Monoclinic InPN2O from first principles

This crystal was derived from GaVN2O (Cm; itself made from Si2N2O by substitution) by replacing V by P, then replacing Ga by In.

Structure relaxed by PBEsol in the program Quantum ESPRESSO. Also run on that structure: the hybrid HSE06@PBE (GPAW). Relaxed separately: the machine-learned potential SevenNet-l3i5.

Computing times, on virtual CPUs of a shared server
Method | k-points | One run
PBEsol (Quantum ESPRESSO) | 6×6×5 | 1.8 min on 4 CPUs
mBJ (VASP) | 6×6×5 | not given
HSE06@PBE (GPAW) | 3×3×3 | not given
SevenNet-l3i5 | n/a | under 1 s on 1 CPU
One run is the wall time to compute the 10-atom cell from scratch, at fixed geometry with those k-points, plus any analysis of its bands, orbitals and charges, which differs between methods.

The HSE06@PBE k-mesh misses a band edge, which was reached by a step of 0.08 eV along the PBEsol bands. The formation energy's elemental references include orthorhombic P.

Property | Method and value
Band gap (eV) | PBEsol gives 2.30, HSE06@PBE gives 3.73
Formation energy (eV/atom) | PBEsol gives −0.618, SevenNet-l3i5 gives −0.514
Volume per atom (Å³) | PBEsol gives 13.23, SevenNet-l3i5 gives 13.72
Bulk modulus (GPa) | SevenNet-l3i5 gives 101
Harmonic-mean electron mass (m_e) | PBEsol gives 0.446

In PBEsol the gap is indirect; the valence edge is mainly N p and O p; the conduction edge is mainly In s and N s.

At 0 K, SevenNet-l3i5 finds it unstable, with imaginary vibration in a supercell of 80 atoms (down to 42i cm⁻¹).

data_InPN2O
_symmetry_space_group_name_H-M 'Cm'
_symmetry_Int_Tables_number 8
_cell_length_a 5.434
_cell_length_b 8.957
_cell_length_c 5.44
_cell_angle_alpha 90
_cell_angle_beta 91.87
_cell_angle_gamma 90
loop_
_atom_site_label
_atom_site_fract_x
_atom_site_fract_y
_atom_site_fract_z
N1 0.3295 0.3345 0.5637
N2 0.0835 0.24 0.1482
O1 0.8239 0 0.1606
O2 0.383 0 0.8062
P1 0.3277 0.3281 0.2767
In1 0.1558 0.1714 0.7707